Computed properties of TaNb6Pd (Pm-3)

The starting structure is a calculated one from the Alexandria database (agm003768083).

How was it computed?
r2SCAN: meta-GGA DFT, gave the structure
HSE06: hybrid DFT, relaxed for itself
PBEsol: plane-wave DFT, relaxed for itself
MACE-MPA-0: machine-learned potential, relaxed for itself

Computing times, on virtual CPUs of a shared AMD EPYC server
Method | k-points | One run
r2SCAN | 7×7×7 | 29 s on 1 CPU
PBEsol | 7×7×7 | 14 s on 1 CPU
r2SCAN+SOC | 7×7×7 | 68 s on 1 CPU
HSE06 | 6×6×6 | 58 s on 4 CPUs
MACE-MPA-0 | n/a | under 1 s on 1 CPU
PBEsol+DMFT (w2dynamics) | 8×8×8 | not given
One run is the wall time to compute the 8-atom cell from scratch, at fixed geometry with those k-points, plus any analysis of its bands, orbitals and charges, which differs between methods. DMFT's k-points and times are for primitive cells, which can have fewer atoms, and one run covers its bands and all the iterations of its loop.

HSE06 tends to make a metal's bands too wide and its moments too large, so a GGA is often nearer to measurement. The density of states is a broadened average over interpolated bands, and can be 20% or more from the value at the Fermi level itself.

What does the calculation predict?
Property | Method and value
Formation energy (eV/atom) | r2SCAN gives −0.067, HSE06 gives −0.091, PBEsol gives −0.059, MACE-MPA-0 gives −0.071
Volume per atom (Å³) | r2SCAN gives 17.88, HSE06 gives 17.73, PBEsol gives 17.42, MACE-MPA-0 gives 18.09
Bulk modulus (GPa) | HSE06 gives 195, PBEsol gives 193, MACE-MPA-0 gives 173
Density of states at E_F (states/eV per atom) | r2SCAN gives 1.32, HSE06 gives 1.10, PBEsol gives 1.37
Shear modulus (GPa) | HSE06 gives 59, PBEsol gives 60, MACE-MPA-0 gives 52
Debye temperature from elasticity (K) | HSE06 gives 314, PBEsol gives 316, MACE-MPA-0 gives 296

It has no band gap in r2SCAN, and the states at the Fermi level are mainly Nb d. It has none in HSE06 either. Dynamical mean-field theory (PBEsol+DMFT in w2dynamics; U = 3 eV and J = 0.48 eV on Nb d; U = 5.1 eV and J = 0.7 eV on Pd d) describes the paramagnet at 600 K. Such results depend on U and J. The paramagnet is a Fermi liquid. It has a mass enhancement of 1.1 and no large unscreened d moment.

What is known of its stability?
At 0 K, r2SCAN finds no imaginary vibration in a supercell of 64 atoms.

Where are the atoms?
The crystal is cubic (Pm-3). Its primitive cell in POSCAR format:
TaNb6Pd
1.0
5.2294 0 0
0 5.2294 0
0 0 5.2294
Nb Pd Ta
6 1 1
Direct
0.2498 0 0.5
0.7502 0 0.5
0.5 0.2498 0
0.5 0.7502 0
0 0.5 0.2498
0 0.5 0.7502
0.5 0.5 0.5
0 0 0